Computed properties of Li4Mg3Bi (Im-3m)

Li4Mg3Bi was built from LiBi (P4/mmm) by replacing 75% of the Bi by Mg in an ordered pattern.

Method
Structure relaxed by PBE in our DFT code. Relaxed separately: the machine-learned potential PET-OMat-S and RPBE (VASP).

Computing times, on virtual CPUs of a shared Intel Xeon (Granite Rapids) server
Method | k-points | One run
PBE (our DFT code) | 7×7×7 | 32 s on 1 CPU
RPBE (VASP) | 7×7×7 | not given
r2SCAN (our DFT code) | 7×7×7 | 16 s on 1 CPU
PET-OMat-S | n/a | under 1 s on 1 CPU
One run is the wall time to compute the 8-atom cell from scratch, at fixed geometry with those k-points, plus any analysis of its bands, orbitals and charges, which differs between methods.

The cell's proportions changed by 23% as it relaxed. The density of states is a broadened average over interpolated bands, and can be 20% or more from the value at the Fermi level itself.

Properties
Property | PBE | PET-OMat-S | RPBE
Formation energy (eV/atom) | −0.204 | −0.194 | −0.185
Volume per atom (Å³) | 20.48 | 20.44 | 21.30
Bulk modulus (GPa) | 28 | 28 | n/a
Density of states within 0.4 eV of E_F (states/eV per atom) | 0.32 | n/a | 0.33
Shear modulus (GPa) | 19 | 17 | n/a
Debye temperature from elasticity (K) | 295 | 284 | n/a

It has no band gap in PBE.

Stability
At 0 K, PBE finds no imaginary vibration at the zone centre.

Structure
The crystal is cubic (Im-3m). Its primitive cell in JSON:
{"lattice_angstrom": [[3.4473, 3.4473, 3.4472], [-3.4473, 3.4473, -3.4472], [-3.4473, 3.4473, 3.4472]], "species": ["Li", "Li", "Li", "Li", "Mg", "Mg", "Mg", "Bi"], "fractional": [[0.5, 0.0, 0.0], [0.5, 0.5, 0.5], [0.0, 0.0, 0.5], [0.0, 0.5, 0.0], [0.0, 0.0, 0.0], [0.0, 0.5, 0.5], [0.5, 0.0, 0.5], [0.5, 0.5, 0.0]]}